Tetragonal CoAgCu3 from first principles

The starting structure is that of Cu (Fm-3m), with 1/5 of the Cu replaced by Ag and 1/5 of the Cu replaced by Co in one ordered arrangement.

How was it computed?
Structure relaxed by PBEsol in the program VASP. Relaxed separately: the machine-learned potential PET-OMat-S.

Computing times, on virtual CPUs of a shared server
Method | k-points | One run
PBEsol (VASP) | 13×13×13 | 3.2 min on 6 CPUs
PET-OMat-S | n/a | under 1 s on 1 CPU
One run is the wall time to compute the 5-atom cell from scratch, at fixed geometry with those k-points, plus any analysis of its bands, orbitals and charges, which differs between methods.

The density of states is a broadened average over interpolated bands, and can be 20% or more from the value at the Fermi level itself. The spins were started parallel, and another order may lie lower.

What does the calculation predict?
Formation energy (eV/atom): PBEsol gives 0.154, PET-OMat-S gives 0.148
Spin moment per atom (μB): PBEsol gives 0.32
Volume per atom (Å³): PBEsol gives 12.28, PET-OMat-S gives 12.87
Bulk modulus (GPa): PET-OMat-S gives 135
Density of states at E_F (states/eV per atom): PBEsol gives 0.68

It has no band gap in PBEsol, and the states at the Fermi level are mainly Co d.

What is known of its stability?
At 0 K, PET-OMat-S finds no imaginary vibration in a supercell of 80 atoms. In PBEsol it is unstable against its elements.

Where are the atoms?
{"space_group": "I4mm (No. 107)", "abc_angstrom": [2.608, 2.608, 18.054], "angles": [90, 90, 90], "sites": [["Co", "2a", 0, 0, 0.2035], ["Cu", "2a", 0, 0, 0.6113], ["Cu", "2a", 0, 0, 0.7956], ["Cu", "2a", 0, 0, 0.3895], ["Ag", "2a", 0, 0, 0.0002]]}